Computed properties of SrCaZnTe3 (Cmcm)

This crystal was modelled from BaCaZnTe3 (Cmcm) by replacing Ba by Sr.

We optimised the atoms and lattice with plane-wave r2SCAN, keeping the symmetry. For comparison we relaxed it with the hybrid HSE06, PBEsol and the machine-learned potential PET-OMAD-S.

Computing times, on virtual CPUs of a shared AMD EPYC server
Method | k-points | One run
r2SCAN | 6×6×2 | 1.9 min on 1 CPU
PBEsol | 6×6×2 | 71 s on 1 CPU
r2SCAN+D3(BJ) | 6×6×2 | 54 s on 1 CPU
HSE06 | 5×5×2 | 51 s on 4 CPUs
HISS | 5×5×2 | 56 s on 4 CPUs
PET-OMAD-S | n/a | under 1 s on 1 CPU
One run is the wall time to compute the 12-atom cell from scratch, at fixed geometry with those k-points, plus any analysis of its bands, orbitals and charges, which differs between methods. Semilocal runs correct the energies, forces and stresses of HSE06 and HISS for a coarse k-mesh, and a single run's time leaves them out.

Spin-orbit coupling is left out of the properties listed below, though the crystal holds Te. The HSE06 k-mesh is coarse, which can put its gap about 0.05 eV off.

data_SrCaZnTe3
_symmetry_space_group_name_H-M 'Cmcm'
_symmetry_Int_Tables_number 63
_cell_length_a 4.413
_cell_length_b 14.67
_cell_length_c 11.92
_cell_angle_alpha 90
_cell_angle_beta 90
_cell_angle_gamma 90
loop_
_atom_site_label
_atom_site_fract_x
_atom_site_fract_y
_atom_site_fract_z
Ca1 0 0 0
Zn1 0 0.4676 0.25
Te1 0 0.079 0.25
Te2 0 0.3583 0.0743
Sr1 0 0.2429 0.75

Sr has 6 Te at 3.38 to 3.42 Å; Ca has 6 Te at 3.16 to 3.20 Å; Zn has 4 Te at 2.64 to 2.75 Å.

Band gap (eV): r2SCAN gives 1.98, HSE06 gives 2.32, PBEsol gives 1.41
Formation energy (eV/atom): r2SCAN gives −1.448, HSE06 gives −1.409, PBEsol gives −1.220, PET-OMAD-S gives −1.221
Volume per atom (Å³): r2SCAN gives 32.16, HSE06 gives 32.25, PBEsol gives 30.46, PET-OMAD-S gives 30.45
Mean static permittivity: r2SCAN gives 13.2, PBEsol gives 14.7
Harmonic-mean electron mass (m_e): r2SCAN gives 0.357, HSE06 gives 0.338, PBEsol gives 0.346
Harmonic-mean hole mass (m_e): r2SCAN gives 0.41, HSE06 gives 0.44, PBEsol gives 0.34

In r2SCAN the gap is indirect; the valence edge is mainly Te p.

At 0 K, r2SCAN finds no imaginary vibration at the zone centre, though PBEsol finds almost no stiffness against one strain.